Relaxed structures: KCu2TaSe4

One point defect at a time was put into KCu2TaSe4: K vacancy; Ar interstitial; O interstitial. The perfect cell has 32 atoms. Its lattice was held, and the atoms relaxed.

KCu2TaSe4 (Pm), relaxed in PBEsol:
{"group": "Pm", "cell": {"a": 5.618, "b": 7.619, "c": 9.805, "beta": 106.65}, "sites": [["Cu", "1a", 0.3642, 0, 0.2145], ["Cu", "1b", 0.1498, 0.5, 0.7856], ["Cu", "2c", 0.7415, 0.25, 0], ["K", "1a", 0.8124, 0, 0.6328], ["K", "1b", 0.1797, 0.5, 0.3672], ["Se", "1a", 0.0094, 0, 0.0048], ["Se", "1a", 0.2211, 0, 0.4252], ["Se", "1b", 0.0046, 0.5, 0.9952], ["Se", "1b", 0.796, 0.5, 0.5749], ["Se", "2c", 0.399, 0.2413, 0.7852], ["Se", "2c", 0.6138, 0.2587, 0.2148], ["Ta", "1a", 0.8661, 0, 0.2186], ["Ta", "1b", 0.6474, 0.5, 0.7814]]}

KCu2TaSe4 (Pm), relaxed in r2SCAN+rVV10:
{"group": "Pm", "cell": {"a": 5.632, "b": 7.634, "c": 9.828, "beta": 106.65}, "sites": [["Cu", "1a", 0.636, 0, 0.7853], ["Cu", "1b", 0.8508, 0.5, 0.2147], ["Cu", "2c", 0.2609, 0.25, 0], ["K", "1a", 0.1831, 0, 0.3652], ["K", "1b", 0.8177, 0.5, 0.6347], ["Se", "1a", 0.7796, 0, 0.5743], ["Se", "1a", 0.9917, 0, 0.9945], ["Se", "1b", 0.2053, 0.5, 0.4258], ["Se", "1b", 0.9972, 0.5, 0.0055], ["Se", "2c", 0.3847, 0.2584, 0.7839], ["Se", "2c", 0.6008, 0.2416, 0.2161], ["Ta", "1a", 0.1335, 0, 0.7805], ["Ta", "1b", 0.353, 0.5, 0.2196]]}

A neutral K vacancy in KCu2TaSe4 (Pm), 32-atom cell, relaxed in r2SCAN:
31
Lattice="-7.7479 0 -5.674 7.7479 0 -5.674 0 -9.5616 -2.837" pbc="T T T"
Se 0.014 -7.574 -11.332
Cu -2.015 -7.528 -9.975
Ta 1.937 -2.127 -9.971
Cu -0.006 -0.032 -9.826
Se -2.178 -5.552 -8.562
Se 6.052 -5.552 -8.562
Se -0.031 -2.087 -8.558
Se 3.905 -2.087 -8.558
Se -3.839 -1.973 -8.556
Se -1.96 -9.502 -8.531
Se 5.834 -9.502 -8.531
K -5.811 -6.072 -8.504
Cu 0.006 -9.517 -7.069
Cu 3.868 -9.517 -7.069
Ta -1.981 -7.476 -7.142
Ta 5.855 -7.476 -7.142
Cu -5.811 -2.013 -7.119
Cu 1.937 -2.049 -7.114
Se 0.034 -7.456 -5.807
Se 3.84 -7.456 -5.807
Se -5.811 -4.015 -5.76
Se -3.888 -7.574 -5.658
Se 1.937 -4.001 -5.675
K -1.892 -3.553 -5.668
K 5.766 -3.553 -5.668
Se 1.937 -0.046 -5.714
Se -5.811 -0.068 -5.641
Cu -1.859 -7.528 -4.301
Ta 1.937 -2.046 -4.29
Cu -3.868 -0.032 -4.152
Se -0.035 -1.973 -2.882

A neutral K vacancy in KCu2TaSe4 (Pm), 32-atom cell, relaxed in PBEsol:
31
Lattice="-7.6189 0 -5.6179 7.6189 0 -5.6179 0 -9.3938 -2.8089" pbc="T T T"
Se 0.045 -7.43 -11.198
Cu -1.987 -7.369 -9.879
Ta 1.905 -2.106 -9.867
Cu -0.005 -0.031 -9.733
Se -1.931 -9.342 -8.471
Se 5.74 -9.342 -8.471
Se -2.153 -5.403 -8.485
Se -0.062 -2.06 -8.454
Se 3.872 -2.06 -8.454
Se -3.745 -1.949 -8.456
K -5.714 -5.957 -8.412
Ta -1.953 -7.327 -7.071
Ta 5.762 -7.327 -7.071
Cu 0.003 -9.35 -7.006
Cu 3.806 -9.35 -7.006
Cu -5.714 -2.014 -7.048
Cu 1.905 -2.038 -7.043
Se 0.067 -7.306 -5.744
Se 3.742 -7.306 -5.744
Se -5.714 -4.003 -5.698
Se 1.905 -0.033 -5.682
Se -3.855 -7.43 -5.58
Se 1.905 -3.984 -5.63
K -1.863 -3.498 -5.608
K 5.672 -3.498 -5.608
Se -5.714 -0.062 -5.61
Cu -1.822 -7.369 -4.261
Ta 1.905 -2.026 -4.248
Cu -3.805 -0.031 -4.115
Se -1.657 -5.403 -2.868
Se -0.064 -1.949 -2.838

A neutral K vacancy in KCu2TaSe4 (Pm), 32-atom cell, relaxed in r2SCAN+rVV10:
31
Lattice="-7.6338 0 -5.632 7.6338 0 -5.632 0 -9.4162 -2.816" pbc="T T T"
Se 0.043 -7.429 -11.24
Cu -1.987 -7.38 -9.902
Ta 1.908 -2.128 -9.891
Cu -0.006 -0.031 -9.746
Se -1.932 -9.356 -8.485
Se 5.749 -9.356 -8.485
K -5.725 -6.001 -8.453
Se -2.142 -5.406 -8.502
Se -0.062 -2.079 -8.482
Se 3.879 -2.079 -8.482
Se -3.754 -1.969 -8.483
Ta -1.951 -7.333 -7.09
Ta 5.768 -7.333 -7.09
Cu -5.725 -2.031 -7.063
Cu 1.908 -2.05 -7.06
Cu 0.006 -9.373 -7.01
Cu 3.811 -9.373 -7.01
Se 0.066 -7.316 -5.757
Se 3.751 -7.316 -5.757
Se -5.725 -4.027 -5.706
Se 1.908 -0.044 -5.688
Se -3.86 -7.429 -5.608
Se 1.908 -4.002 -5.638
K -1.879 -3.478 -5.639
K 5.696 -3.478 -5.639
Se -5.725 -0.075 -5.618
Cu -1.83 -7.38 -4.27
Ta 1.908 -2.044 -4.259
Cu -3.811 -0.031 -4.114
Se -1.675 -5.406 -2.87
Se -0.063 -1.969 -2.851

A neutral Ar interstitial in KCu2TaSe4 (Pm), 32-atom cell, relaxed in r2SCAN:
33
Lattice="-7.7479 0 -5.674 7.7479 0 -5.674 0 -9.5616 -2.837" pbc="T T T"
Se 0.097 -7.757 -11.226
Cu -2.019 -7.582 -9.973
Ta 2.033 -2.088 -10.019
Cu 0.032 -0.126 -9.863
K 0.601 -5.515 -8.937
Se 1.979 -9.56 -8.627
Se 5.939 -9.49 -8.585
Se -2.441 -5.575 -8.574
Ar 3.358 -5.469 -8.578
Se 0.024 -2.2 -8.642
Se -3.78 -1.906 -8.632
Se -1.966 -9.518 -8.507
K -5.694 -6.142 -8.531
Se 3.962 -2.043 -8.547
Cu 3.94 -9.471 -7.187
Cu 1.955 -2.042 -7.154
Cu -5.725 -1.893 -7.171
Cu 0.054 -9.438 -7.149
Ta -2.013 -7.48 -7.142
Ta 6.034 -7.516 -7.13
Cu -3.841 -9.56 -6.947
Se 0.101 -7.325 -5.965
Se 3.953 -7.426 -5.885
Se -5.621 -3.936 -5.867
K 5.453 -3.476 -5.791
Se 1.884 -3.955 -5.654
Se -5.754 -0.011 -5.635
Se -3.806 -7.586 -5.548
K -1.847 -3.527 -5.517
Cu -1.661 -7.462 -4.311
Ta 1.96 -1.958 -4.313
Se 0.018 -1.841 -2.876
Se -1.167 -5.593 -2.805

A neutral Ar interstitial in KCu2TaSe4 (Pm), 32-atom cell, relaxed in PBEsol:
33
Lattice="-7.6189 0 -5.6179 7.6189 0 -5.6179 0 -9.3938 -2.8089" pbc="T T T"
Se 0.119 -7.636 -11.106
Cu -1.985 -7.42 -9.878
Ta 1.999 -2.07 -9.916
Cu 0.011 -0.145 -9.774
K 0.622 -5.462 -8.828
Se 1.935 -9.376 -8.565
Se 5.822 -9.335 -8.531
Se -2.395 -5.42 -8.502
Ar 3.352 -5.327 -8.49
Se -0.01 -2.188 -8.541
Se -3.692 -1.877 -8.533
Se -1.949 -9.355 -8.443
K -5.576 -6.045 -8.433
Se 3.922 -1.99 -8.441
Cu 0.039 -9.277 -7.08
Cu 3.864 -9.298 -7.119
Ta 5.932 -7.371 -7.064
Ta -1.981 -7.325 -7.07
Cu 1.917 -2.021 -7.084
Cu -5.634 -1.886 -7.102
Cu -3.799 -9.37 -6.882
Se 0.13 -7.19 -5.887
Se 3.851 -7.27 -5.818
Se -5.509 -3.917 -5.817
K 5.375 -3.433 -5.717
Se 1.85 -3.933 -5.611
Se -5.676 -0.005 -5.602
Se -3.775 -7.42 -5.476
K -1.812 -3.477 -5.468
Cu -1.635 -7.311 -4.27
Ta 1.923 -1.938 -4.273
Se -1.106 -5.457 -2.788
Se -0.018 -1.826 -2.835

A neutral Ar interstitial in KCu2TaSe4 (Pm), 32-atom cell, relaxed in r2SCAN+rVV10:
33
Lattice="-7.6338 0 -5.632 7.6338 0 -5.632 0 -9.4162 -2.816" pbc="T T T"
Se 0.12 -7.619 -11.138
Cu -1.992 -7.433 -9.896
Ta 1.99 -2.087 -9.947
Cu 0.014 -0.13 -9.777
K 0.618 -5.471 -8.815
Se 1.945 -9.407 -8.579
Se -0.014 -2.193 -8.562
Se -3.7 -1.887 -8.553
Se -1.95 -9.375 -8.464
Se 5.838 -9.341 -8.537
K -5.594 -6.079 -8.499
Se -2.41 -5.429 -8.504
Ar 3.347 -5.377 -8.526
Se 3.926 -2.032 -8.485
Cu 0.043 -9.301 -7.095
Cu 3.872 -9.314 -7.121
Ta 5.943 -7.368 -7.077
Ta -1.991 -7.344 -7.086
Cu 1.927 -2.032 -7.103
Cu -5.653 -1.895 -7.119
Cu -3.802 -9.41 -6.891
Se 0.125 -7.203 -5.908
Se 3.862 -7.276 -5.828
Se -5.568 -3.94 -5.832
K 5.468 -3.408 -5.739
Se 1.873 -3.948 -5.619
Se -5.687 -0.012 -5.611
Se -3.785 -7.444 -5.498
K -1.83 -3.47 -5.52
Cu -1.638 -7.316 -4.276
Ta 1.932 -1.951 -4.283
Se -0.017 -1.843 -2.856
Se -1.112 -5.45 -2.786

A neutral O interstitial in KCu2TaSe4 (Pm), 32-atom cell, relaxed in r2SCAN:
33
Lattice="-7.7479 0 -5.674 7.7479 0 -5.674 0 -9.5616 -2.837" pbc="T T T"
Se 0.116 -7.585 -11.322
O 2.336 -4.123 -10.255
Cu -1.885 -7.541 -9.933
Ta 2.024 -2.229 -9.924
Cu 0.076 -0.05 -9.828
K -5.664 -6.246 -8.581
Se -1.905 -9.503 -8.489
Se 5.899 -9.521 -8.492
K 2.04 -6.088 -8.475
Se 6.026 -5.559 -8.495
Se -1.938 -5.548 -8.524
Se 0.069 -2.069 -8.503
Se -3.797 -2.014 -8.503
Se 4.009 -2.035 -8.5
Cu 0.072 -9.502 -7.067
Ta -1.904 -7.483 -7.098
Ta 5.929 -7.507 -7.093
Cu -5.805 -1.978 -7.127
Cu 2.039 -1.993 -7.105
Cu 3.954 -9.552 -7.013
Se -6.53 -3.976 -6.108
Se -3.85 -7.52 -5.659
Se 0.096 -7.482 -5.727
Se 3.921 -7.493 -5.729
Se 1.995 -3.992 -5.669
Se 2.026 -0.031 -5.674
K -1.672 -3.554 -5.607
K 5.556 -3.518 -5.605
Se -5.743 -0.097 -5.613
Cu -1.847 -7.534 -4.257
Ta 1.998 -2.038 -4.267
Cu -3.844 -0.021 -4.136
Se -0.007 -1.966 -2.909

A neutral O interstitial in KCu2TaSe4 (Pm), 32-atom cell, relaxed in PBEsol:
33
Lattice="-7.6189 0 -5.6179 7.6189 0 -5.6179 0 -9.3938 -2.8089" pbc="T T T"
Se 0.147 -7.439 -11.186
O 2.3 -4.097 -10.171
Cu -1.857 -7.387 -9.833
Ta 1.989 -2.204 -9.841
Cu 0.08 -0.049 -9.728
K -5.545 -6.107 -8.472
Se -1.874 -9.351 -8.425
Se 5.808 -9.361 -8.429
K 1.977 -5.982 -8.374
Se -1.917 -5.405 -8.442
Se 5.971 -5.408 -8.413
Se -3.698 -1.984 -8.414
Se 0.037 -2.047 -8.413
Se 3.973 -2.033 -8.407
Cu -5.691 -1.941 -7.062
Cu 3.888 -9.377 -6.955
Cu 0.074 -9.333 -7.002
Ta 5.839 -7.357 -7.02
Ta -1.876 -7.341 -7.023
Cu 2.003 -1.988 -7.039
Se -6.465 -3.919 -6.069
Se 0.127 -7.335 -5.66
Se 3.828 -7.34 -5.664
Se -3.811 -7.396 -5.574
Se 1.944 -3.973 -5.621
Se -5.643 -0.065 -5.576
Se 1.993 -0.022 -5.648
K -1.652 -3.504 -5.547
K 5.432 -3.474 -5.549
Cu -1.805 -7.375 -4.211
Ta 1.962 -2.017 -4.227
Cu -3.776 -0.035 -4.09
Se -0.034 -1.938 -2.857

A neutral O interstitial in KCu2TaSe4 (Pm), 32-atom cell, relaxed in r2SCAN+rVV10:
33
Lattice="-7.6338 0 -5.632 7.6338 0 -5.632 0 -9.4162 -2.816" pbc="T T T"
Se 0.145 -7.477 -11.225
O 2.407 -4.097 -10.197
Cu -1.857 -7.406 -9.859
Ta 2.016 -2.216 -9.86
Cu 0.066 -0.073 -9.757
Se 5.804 -9.377 -8.455
K -5.571 -6.142 -8.541
Se -1.879 -5.407 -8.473
Se 0.045 -2.093 -8.455
Se -1.885 -9.36 -8.432
K 1.969 -6.003 -8.408
Se 5.972 -5.414 -8.419
Se -3.714 -2.011 -8.437
Se 3.983 -2 -8.412
Cu -5.717 -1.979 -7.069
Cu 1.999 -1.989 -7.054
Cu 0.065 -9.359 -6.998
Cu 3.89 -9.407 -6.956
Ta 5.847 -7.374 -7.038
Ta -1.871 -7.336 -7.045
Cu -3.798 -9.414 -6.899
Se -6.398 -3.989 -6.056
Se 3.837 -7.353 -5.682
Se 0.123 -7.347 -5.67
Se -3.823 -7.345 -5.611
Se 1.946 -3.986 -5.634
K -1.785 -3.488 -5.559
K 5.489 -3.445 -5.577
Se -5.658 -0.086 -5.591
Se 1.986 -0.028 -5.648
Cu -1.822 -7.378 -4.222
Ta 1.959 -2.034 -4.236
Se -0.038 -1.959 -2.869
